Relaxed structures: C14H16Cl2N2O6

Hydrostatic pressure was applied to C14H16Cl2N2O6. The atoms and the lattice relaxed at each pressure.

C14H16Cl2N2O6 (P-1), relaxed in rVV10 (our DFT code):
{"group": "P-1", "cell": {"a": 4.894, "b": 7.252, "c": 11.721, "alpha": 105.61, "beta": 90.96, "gamma": 107.63}, "sites": [["C", "2i", 0.2323, 0.3777, 0.0301], ["C", "2i", 0.2882, 0.7024, 0.6518], ["C", "2i", 0.2982, 0.6831, 0.5177], ["C", "2i", 0.2994, 0.3379, 0.9077], ["C", "2i", 0.3999, 0.1888, 0.4915], ["C", "2i", 0.4174, 0.5297, 0.1197], ["C", "2i", 0.4409, 0.1178, 0.2851], ["Cl", "2i", 0.0937, 0.7736, 0.9409], ["H", "2i", 0.0611, 0.9826, 0.3709], ["H", "2i", 0.0915, 0.7289, 0.6845], ["H", "2i", 0.1446, 0.7421, 0.4813], ["H", "2i", 0.2574, 0.528, 0.461], ["H", "2i", 0.2967, 0.5636, 0.6699], ["H", "2i", 0.3205, 0.1491, 0.2168], ["H", "2i", 0.4796, 0.3195, 0.7079], ["H", "2i", 0.4946, 0.9802, 0.2433], ["N", "2i", 0.2636, 0.0871, 0.3826], ["O", "2i", 0.1407, 0.2019, 0.8241], ["O", "2i", 0.2924, 0.1781, 0.588], ["O", "2i", 0.3585, 0.5681, 0.2314]]}

C14H16Cl2N2O6 (P-1), relaxed in r2SCAN+rVV10 (our DFT code):
{"group": "P-1", "cell": {"a": 4.927, "b": 7.088, "c": 11.694, "alpha": 72.78, "beta": 80.39, "gamma": 71.92}, "sites": [["C", "2i", 0.2308, 0.6517, 0.969], ["C", "2i", 0.2806, 0.9467, 0.3492], ["C", "2i", 0.2932, 0.5653, 0.093], ["C", "2i", 0.2991, 0.8352, 0.483], ["C", "2i", 0.4014, 0.3048, 0.5086], ["C", "2i", 0.4211, 0.5925, 0.8788], ["C", "2i", 0.4444, 0.1656, 0.7153], ["Cl", "2i", 0.0963, 0.1712, 0.0605], ["H", "2i", 0.0668, 0.3888, 0.6299], ["H", "2i", 0.091, 0.9432, 0.3147], ["H", "2i", 0.1499, 0.7409, 0.5184], ["H", "2i", 0.2623, 0.9368, 0.5417], ["H", "2i", 0.2709, 0.1081, 0.3334], ["H", "2i", 0.3312, 0.0613, 0.7778], ["H", "2i", 0.4714, 0.387, 0.2943], ["H", "2i", 0.4874, 0.2602, 0.7649], ["N", "2i", 0.2684, 0.2965, 0.6176], ["O", "2i", 0.1293, 0.6118, 0.1774], ["O", "2i", 0.2928, 0.4144, 0.4129], ["O", "2i", 0.3676, 0.6666, 0.7662]]}

C14H16Cl2N2O6 (P-1), relaxed in HSE06+D3 (VASP) (doubtful: it relaxed to a cell whose proportions differ from the given one's by over 8%):
{"group": "P-1", "cell": {"a": 4.855, "b": 7.664, "c": 11.71, "alpha": 105.64, "beta": 92.25, "gamma": 107.8}, "sites": [["C", "2i", 0.2378, 0.3803, 0.0305], ["C", "2i", 0.3037, 0.6874, 0.515], ["C", "2i", 0.3061, 0.3391, 0.9092], ["C", "2i", 0.3074, 0.7069, 0.6484], ["C", "2i", 0.3975, 0.1879, 0.4943], ["C", "2i", 0.4189, 0.531, 0.1187], ["C", "2i", 0.4345, 0.1112, 0.2901], ["Cl", "2i", 0.076, 0.7686, 0.9417], ["H", "2i", 0.0607, 0.9825, 0.3741], ["H", "2i", 0.1047, 0.7166, 0.6813], ["H", "2i", 0.1448, 0.7413, 0.48], ["H", "2i", 0.2613, 0.5415, 0.4577], ["H", "2i", 0.3063, 0.1258, 0.217], ["H", "2i", 0.3434, 0.5831, 0.6668], ["H", "2i", 0.478, 0.3194, 0.7099], ["H", "2i", 0.4955, 0.0132, 0.745], ["N", "2i", 0.2605, 0.0845, 0.386], ["O", "2i", 0.1533, 0.2029, 0.8271], ["O", "2i", 0.294, 0.1811, 0.5899], ["O", "2i", 0.3643, 0.5709, 0.2291]]}

C14H16Cl2N2O6 (P-1), at 0.5 GPa, relaxed in r2SCAN+D3(BJ) (our DFT code):
{"group": "P-1", "cell": {"a": 4.904, "b": 7.016, "c": 11.635, "alpha": 73.0, "beta": 80.63, "gamma": 71.91}, "sites": [["C", "2i", 0.2293, 0.6528, 0.9689], ["C", "2i", 0.2775, 0.9489, 0.3481], ["C", "2i", 0.293, 0.5663, 0.0932], ["C", "2i", 0.2977, 0.8374, 0.4824], ["C", "2i", 0.4018, 0.3038, 0.5092], ["C", "2i", 0.4198, 0.5926, 0.8784], ["C", "2i", 0.4447, 0.1621, 0.7164], ["Cl", "2i", 0.0997, 0.169, 0.0606], ["H", "2i", 0.0661, 0.3882, 0.6307], ["H", "2i", 0.0891, 0.9419, 0.3136], ["H", "2i", 0.1484, 0.7427, 0.5181], ["H", "2i", 0.2619, 0.9403, 0.541], ["H", "2i", 0.2627, 0.1124, 0.3322], ["H", "2i", 0.3317, 0.0556, 0.7774], ["H", "2i", 0.4728, 0.3871, 0.2953], ["H", "2i", 0.4851, 0.2562, 0.7679], ["N", "2i", 0.2687, 0.2954, 0.6184], ["O", "2i", 0.1289, 0.6138, 0.1778], ["O", "2i", 0.2926, 0.4143, 0.4131], ["O", "2i", 0.3651, 0.6665, 0.7655]]}

C14H16Cl2N2O6 (P-1), at 0.5 GPa, relaxed in rVV10 (our DFT code):
{"group": "P-1", "cell": {"a": 4.894, "b": 7.052, "c": 11.642, "alpha": 105.47, "beta": 90.54, "gamma": 107.88}, "sites": [["C", "2i", 0.229, 0.3756, 0.0301], ["C", "2i", 0.2813, 0.7007, 0.654], ["C", "2i", 0.2959, 0.6802, 0.519], ["C", "2i", 0.2984, 0.3363, 0.907], ["C", "2i", 0.4014, 0.1889, 0.4903], ["C", "2i", 0.4147, 0.5297, 0.1203], ["C", "2i", 0.44, 0.1226, 0.2826], ["Cl", "2i", 0.102, 0.777, 0.9416], ["H", "2i", 0.0595, 0.9827, 0.3697], ["H", "2i", 0.0896, 0.7372, 0.6867], ["H", "2i", 0.1438, 0.7399, 0.4813], ["H", "2i", 0.2564, 0.5207, 0.4628], ["H", "2i", 0.2735, 0.555, 0.6726], ["H", "2i", 0.3225, 0.1641, 0.2176], ["H", "2i", 0.4831, 0.3175, 0.7062], ["H", "2i", 0.4834, 0.9793, 0.2361], ["N", "2i", 0.264, 0.088, 0.3812], ["O", "2i", 0.1383, 0.199, 0.8228], ["O", "2i", 0.2939, 0.176, 0.5876], ["O", "2i", 0.3534, 0.5691, 0.2325]]}

C14H16Cl2N2O6 (P-1), at 0.5 GPa, relaxed in r2SCAN+rVV10 (our DFT code):
{"group": "P-1", "cell": {"a": 4.891, "b": 6.942, "c": 11.59, "alpha": 73.23, "beta": 80.84, "gamma": 72.05}, "sites": [["C", "2i", 0.2282, 0.6534, 0.9688], ["C", "2i", 0.2746, 0.95, 0.3474], ["C", "2i", 0.2923, 0.5663, 0.0934], ["C", "2i", 0.2966, 0.8386, 0.4821], ["C", "2i", 0.4026, 0.3039, 0.5099], ["C", "2i", 0.419, 0.5927, 0.878], ["C", "2i", 0.4457, 0.1601, 0.7175], ["Cl", "2i", 0.1025, 0.1682, 0.0607], ["H", "2i", 0.0661, 0.3885, 0.6316], ["H", "2i", 0.0868, 0.9398, 0.3129], ["H", "2i", 0.1464, 0.7433, 0.5186], ["H", "2i", 0.2559, 0.1159, 0.331], ["H", "2i", 0.2626, 0.9433, 0.5407], ["H", "2i", 0.3329, 0.0514, 0.7777], ["H", "2i", 0.4735, 0.3877, 0.2962], ["H", "2i", 0.4847, 0.2544, 0.7705], ["N", "2i", 0.2696, 0.2953, 0.6192], ["O", "2i", 0.1271, 0.6133, 0.1782], ["O", "2i", 0.2928, 0.4159, 0.4135], ["O", "2i", 0.3636, 0.6663, 0.7649]]}

C14H16Cl2N2O6 (P-1), at 0.5 GPa, relaxed in HSE06+D3 (VASP) (doubtful: the reference from which the result counts may be unsound):
{"group": "P-1", "cell": {"a": 4.953, "b": 7.213, "c": 11.73, "alpha": 72.83, "beta": 89.36, "gamma": 71.09}, "sites": [["C", "2i", 0.2317, 0.6219, 0.0308], ["C", "2i", 0.2872, 0.2922, 0.6516], ["C", "2i", 0.298, 0.6589, 0.9077], ["C", "2i", 0.3013, 0.3172, 0.5179], ["C", "2i", 0.3994, 0.8112, 0.4919], ["C", "2i", 0.4194, 0.4721, 0.1204], ["C", "2i", 0.4364, 0.883, 0.2862], ["Cl", "2i", 0.0916, 0.2289, 0.9417], ["H", "2i", 0.062, 0.0178, 0.3729], ["H", "2i", 0.0994, 0.256, 0.6852], ["H", "2i", 0.1539, 0.2601, 0.4814], ["H", "2i", 0.2598, 0.4751, 0.4613], ["H", "2i", 0.277, 0.4338, 0.6695], ["H", "2i", 0.3226, 0.8442, 0.2226], ["H", "2i", 0.4749, 0.6782, 0.7064], ["H", "2i", 0.4764, 0.0244, 0.2384], ["N", "2i", 0.2641, 0.914, 0.3842], ["O", "2i", 0.1367, 0.7925, 0.8239], ["O", "2i", 0.2934, 0.8206, 0.5884], ["O", "2i", 0.3658, 0.4339, 0.2324]]}

C14H16Cl2N2O6 (P-1), at 1 GPa, relaxed in r2SCAN+D3(BJ) (our DFT code):
{"group": "P-1", "cell": {"a": 4.874, "b": 6.895, "c": 11.549, "alpha": 73.29, "beta": 80.87, "gamma": 72.07}, "sites": [["C", "2i", 0.2272, 0.6541, 0.9688], ["C", "2i", 0.2736, 0.9518, 0.3466], ["C", "2i", 0.293, 0.5677, 0.0937], ["C", "2i", 0.2959, 0.8402, 0.4815], ["C", "2i", 0.4028, 0.3031, 0.5103], ["C", "2i", 0.4173, 0.592, 0.8778], ["C", "2i", 0.4445, 0.1569, 0.7184], ["Cl", "2i", 0.1048, 0.167, 0.0603], ["H", "2i", 0.0651, 0.3878, 0.6323], ["H", "2i", 0.0871, 0.9392, 0.312], ["H", "2i", 0.1455, 0.7445, 0.5183], ["H", "2i", 0.2514, 0.1191, 0.3302], ["H", "2i", 0.2621, 0.9455, 0.5402], ["H", "2i", 0.3315, 0.0465, 0.7773], ["H", "2i", 0.4758, 0.3889, 0.2971], ["H", "2i", 0.4813, 0.2503, 0.773], ["N", "2i", 0.2691, 0.2943, 0.6199], ["O", "2i", 0.1283, 0.6161, 0.1787], ["O", "2i", 0.2931, 0.4159, 0.4137], ["O", "2i", 0.3604, 0.6644, 0.7645]]}

C14H16Cl2N2O6 (P-1), at 1 GPa, relaxed in rVV10 (our DFT code):
{"group": "P-1", "cell": {"a": 4.851, "b": 6.982, "c": 11.501, "alpha": 104.38, "beta": 91.34, "gamma": 107.7}, "sites": [["C", "2i", 0.2269, 0.3741, 0.0298], ["C", "2i", 0.2777, 0.6974, 0.6556], ["C", "2i", 0.2925, 0.679, 0.5196], ["C", "2i", 0.2996, 0.3343, 0.9067], ["C", "2i", 0.4031, 0.1888, 0.4892], ["C", "2i", 0.4111, 0.5308, 0.1205], ["C", "2i", 0.4424, 0.1246, 0.2802], ["Cl", "2i", 0.1069, 0.7806, 0.9426], ["H", "2i", 0.0586, 0.9824, 0.3672], ["H", "2i", 0.0836, 0.7326, 0.6874], ["H", "2i", 0.1384, 0.7391, 0.4803], ["H", "2i", 0.254, 0.5194, 0.4637], ["H", "2i", 0.2713, 0.5507, 0.6753], ["H", "2i", 0.323, 0.1661, 0.2134], ["H", "2i", 0.4881, 0.9815, 0.2348], ["H", "2i", 0.4882, 0.3145, 0.7052], ["N", "2i", 0.2648, 0.0883, 0.3792], ["O", "2i", 0.1399, 0.1955, 0.822], ["O", "2i", 0.2949, 0.1748, 0.5872], ["O", "2i", 0.3463, 0.572, 0.2327]]}

C14H16Cl2N2O6 (P-1), at 1 GPa, relaxed in r2SCAN+rVV10 (our DFT code):
{"group": "P-1", "cell": {"a": 4.86, "b": 6.84, "c": 11.515, "alpha": 73.45, "beta": 81.05, "gamma": 72.22}, "sites": [["C", "2i", 0.2263, 0.6546, 0.9687], ["C", "2i", 0.2712, 0.9525, 0.346], ["C", "2i", 0.2922, 0.5675, 0.0938], ["C", "2i", 0.2949, 0.8409, 0.4814], ["C", "2i", 0.4034, 0.3034, 0.5108], ["C", "2i", 0.4168, 0.5922, 0.8775], ["C", "2i", 0.4458, 0.1559, 0.7193], ["Cl", "2i", 0.1072, 0.1662, 0.0604], ["H", "2i", 0.0651, 0.3884, 0.633], ["H", "2i", 0.0847, 0.9377, 0.3115], ["H", "2i", 0.1435, 0.7447, 0.5187], ["H", "2i", 0.2467, 0.1216, 0.3293], ["H", "2i", 0.2627, 0.9475, 0.54], ["H", "2i", 0.3325, 0.044, 0.7777], ["H", "2i", 0.476, 0.3892, 0.2978], ["H", "2i", 0.482, 0.2496, 0.7747], ["N", "2i", 0.2699, 0.2946, 0.6205], ["O", "2i", 0.1262, 0.6151, 0.1791], ["O", "2i", 0.2931, 0.4171, 0.4139], ["O", "2i", 0.3593, 0.6644, 0.7639]]}

C14H16Cl2N2O6 (P-1), at 1 GPa, relaxed in HSE06+D3 (VASP) (doubtful: the reference from which the result counts may be unsound):
{"group": "P-1", "cell": {"a": 4.924, "b": 7.061, "c": 11.662, "alpha": 72.67, "beta": 89.0, "gamma": 71.18}, "sites": [["C", "2i", 0.2287, 0.6233, 0.0307], ["C", "2i", 0.2809, 0.2931, 0.6537], ["C", "2i", 0.297, 0.66, 0.907], ["C", "2i", 0.2985, 0.3194, 0.5193], ["C", "2i", 0.4011, 0.8117, 0.4905], ["C", "2i", 0.417, 0.4719, 0.1211], ["C", "2i", 0.4375, 0.8799, 0.2837], ["Cl", "2i", 0.0985, 0.2264, 0.9423], ["H", "2i", 0.0616, 0.0191, 0.3711], ["H", "2i", 0.0959, 0.2493, 0.6875], ["H", "2i", 0.1505, 0.2622, 0.4818], ["H", "2i", 0.2594, 0.4806, 0.4626], ["H", "2i", 0.2602, 0.4393, 0.6719], ["H", "2i", 0.3248, 0.8337, 0.2229], ["H", "2i", 0.472, 0.025, 0.232], ["H", "2i", 0.4777, 0.6802, 0.7046], ["N", "2i", 0.2653, 0.9144, 0.3823], ["O", "2i", 0.1346, 0.7943, 0.8225], ["O", "2i", 0.2944, 0.8227, 0.5877], ["O", "2i", 0.3613, 0.4328, 0.2336]]}

C14H16Cl2N2O6 (P-1), at 1.5 GPa, relaxed in r2SCAN+D3(BJ) (our DFT code) (doubtful):
{"group": "P-1", "cell": {"a": 4.847, "b": 6.802, "c": 11.478, "alpha": 73.53, "beta": 81.1, "gamma": 72.18}, "sites": [["C", "2i", 0.2254, 0.6553, 0.9688], ["C", "2i", 0.2696, 0.9535, 0.3451], ["C", "2i", 0.2923, 0.5679, 0.0941], ["C", "2i", 0.294, 0.8422, 0.4808], ["C", "2i", 0.4037, 0.3026, 0.5113], ["C", "2i", 0.4158, 0.5924, 0.8772], ["C", "2i", 0.4456, 0.154, 0.7201], ["Cl", "2i", 0.1093, 0.1652, 0.0599], ["H", "2i", 0.0647, 0.3881, 0.6336], ["H", "2i", 0.0842, 0.9365, 0.3107], ["H", "2i", 0.143, 0.7455, 0.5183], ["H", "2i", 0.242, 0.1237, 0.3282], ["H", "2i", 0.2615, 0.9495, 0.5394], ["H", "2i", 0.3326, 0.041, 0.7777], ["H", "2i", 0.4771, 0.3889, 0.2985], ["H", "2i", 0.4801, 0.2474, 0.7765], ["N", "2i", 0.2699, 0.294, 0.6212], ["O", "2i", 0.1263, 0.6159, 0.1796], ["O", "2i", 0.293, 0.4163, 0.4142], ["O", "2i", 0.3576, 0.6645, 0.7635]]}

C14H16Cl2N2O6 (P-1), at 1.5 GPa, relaxed in rVV10 (our DFT code):
{"group": "P-1", "cell": {"a": 4.809, "b": 6.911, "c": 11.44, "alpha": 104.13, "beta": 91.5, "gamma": 107.42}, "sites": [["C", "2i", 0.2252, 0.3731, 0.0298], ["C", "2i", 0.2759, 0.6948, 0.6563], ["C", "2i", 0.2906, 0.6777, 0.5199], ["C", "2i", 0.2997, 0.3332, 0.9064], ["C", "2i", 0.4039, 0.1886, 0.4887], ["C", "2i", 0.409, 0.5313, 0.1207], ["C", "2i", 0.4432, 0.1263, 0.2791], ["Cl", "2i", 0.111, 0.7827, 0.943], ["H", "2i", 0.0574, 0.982, 0.3663], ["H", "2i", 0.0799, 0.7298, 0.6883], ["H", "2i", 0.1345, 0.7386, 0.4804], ["H", "2i", 0.2536, 0.5176, 0.4635], ["H", "2i", 0.2704, 0.5465, 0.6758], ["H", "2i", 0.3221, 0.1687, 0.2121], ["H", "2i", 0.4906, 0.9825, 0.2334], ["H", "2i", 0.4911, 0.3124, 0.7044], ["N", "2i", 0.2647, 0.0884, 0.3783], ["O", "2i", 0.1393, 0.1937, 0.8215], ["O", "2i", 0.2957, 0.1734, 0.5872], ["O", "2i", 0.3422, 0.5736, 0.2331]]}

C14H16Cl2N2O6 (P-1), at 1.5 GPa, relaxed in r2SCAN+rVV10 (our DFT code):
{"group": "P-1", "cell": {"a": 4.838, "b": 6.752, "c": 11.448, "alpha": 73.68, "beta": 81.25, "gamma": 72.28}, "sites": [["C", "2i", 0.2247, 0.6558, 0.9687], ["C", "2i", 0.2677, 0.9542, 0.3446], ["C", "2i", 0.2916, 0.5678, 0.0943], ["C", "2i", 0.2933, 0.8429, 0.4806], ["C", "2i", 0.404, 0.3028, 0.5117], ["C", "2i", 0.4154, 0.5925, 0.877], ["C", "2i", 0.4465, 0.1531, 0.7209], ["Cl", "2i", 0.1113, 0.1644, 0.06], ["H", "2i", 0.0646, 0.3887, 0.6342], ["H", "2i", 0.0826, 0.9352, 0.3103], ["H", "2i", 0.1417, 0.7456, 0.5187], ["H", "2i", 0.238, 0.1261, 0.3274], ["H", "2i", 0.262, 0.9515, 0.5393], ["H", "2i", 0.3334, 0.0387, 0.778], ["H", "2i", 0.4772, 0.3893, 0.2992], ["H", "2i", 0.4805, 0.2468, 0.7781], ["N", "2i", 0.2705, 0.2944, 0.6218], ["O", "2i", 0.1245, 0.6151, 0.1799], ["O", "2i", 0.2928, 0.4173, 0.4143], ["O", "2i", 0.3567, 0.6643, 0.763]]}

C14H16Cl2N2O6 (P-1), at 1.5 GPa, relaxed in HSE06+D3 (VASP) (doubtful: the reference from which the result counts may be unsound):
{"group": "P-1", "cell": {"a": 4.886, "b": 6.958, "c": 11.597, "alpha": 72.77, "beta": 88.94, "gamma": 71.39}, "sites": [["C", "2i", 0.2265, 0.6243, 0.0307], ["C", "2i", 0.2761, 0.294, 0.6549], ["C", "2i", 0.296, 0.6605, 0.9065], ["C", "2i", 0.2961, 0.3209, 0.5199], ["C", "2i", 0.4021, 0.8119, 0.4897], ["C", "2i", 0.4155, 0.4719, 0.1216], ["C", "2i", 0.4398, 0.8787, 0.282], ["Cl", "2i", 0.1036, 0.2244, 0.9424], ["H", "2i", 0.0615, 0.0208, 0.3697], ["H", "2i", 0.0911, 0.247, 0.6884], ["H", "2i", 0.1469, 0.2639, 0.4813], ["H", "2i", 0.2514, 0.4425, 0.6737], ["H", "2i", 0.2592, 0.4842, 0.4634], ["H", "2i", 0.3268, 0.8293, 0.222], ["H", "2i", 0.4733, 0.0257, 0.2289], ["H", "2i", 0.479, 0.6812, 0.7031], ["N", "2i", 0.2665, 0.9152, 0.381], ["O", "2i", 0.1321, 0.7947, 0.8217], ["O", "2i", 0.2941, 0.8233, 0.5873], ["O", "2i", 0.3585, 0.4322, 0.2346]]}
